Relaxed structures: GaN

In GaN, every Ga atom was replaced by Al or In. Each began in the structure of GaN, and the atoms and the lattice relaxed within its symmetry.

GaN (P63mc), relaxed in WC (Quantum ESPRESSO):
{"group": "P6_3mc", "cell": {"a": 3.186, "c": 5.193}, "sites": [["Ga", "2b", "1/3", "2/3", 0.9993], ["N", "2b", "1/3", "2/3", 0.3757]]}

AlN (P63mc), relaxed in WC (Quantum ESPRESSO):
{"group": "P6_3mc", "cell": {"a": 3.117, "c": 4.995}, "sites": [["Al", "2b", "1/3", "2/3", 0.9967], ["N", "2b", "1/3", "2/3", 0.3783]]}

AlN (P63mc), relaxed in MS2 (GPAW):
{"group": "P6_3mc", "cell": {"a": 3.113, "c": 4.993}, "sites": [["Al", "2b", "1/3", "2/3", 0.9969], ["N", "2b", "1/3", "2/3", 0.3781]]}

InN (P63mc), relaxed in MS2 (GPAW):
{"group": "P6_3mc", "cell": {"a": 3.543, "c": 5.714}, "sites": [["In", "2b", "1/3", "2/3", 0.9978], ["N", "2b", "1/3", "2/3", 0.3772]]}

AlN (P63mc), held on the lattice of GaN, relaxed in PBE (VASP):
{"group": "P6_3mc", "cell": {"a": 3.219, "c": 5.244}, "sites": [["Al", "2b", "1/3", "2/3", 0.998], ["N", "2b", "1/3", "2/3", 0.377]]}

AlN (P63mc), held on the lattice of GaN, relaxed in WC (Quantum ESPRESSO):
{"group": "P6_3mc", "cell": {"a": 3.186, "c": 5.193}, "sites": [["Al", "2b", "1/3", "2/3", 0.9981], ["N", "2b", "1/3", "2/3", 0.3769]]}

AlN (P63mc), held on the lattice of GaN, relaxed in MS2 (GPAW):
{"group": "P6_3mc", "cell": {"a": 3.228, "c": 5.248}, "sites": [["Al", "2b", "1/3", "2/3", 0.9979], ["N", "2b", "1/3", "2/3", 0.3771]]}
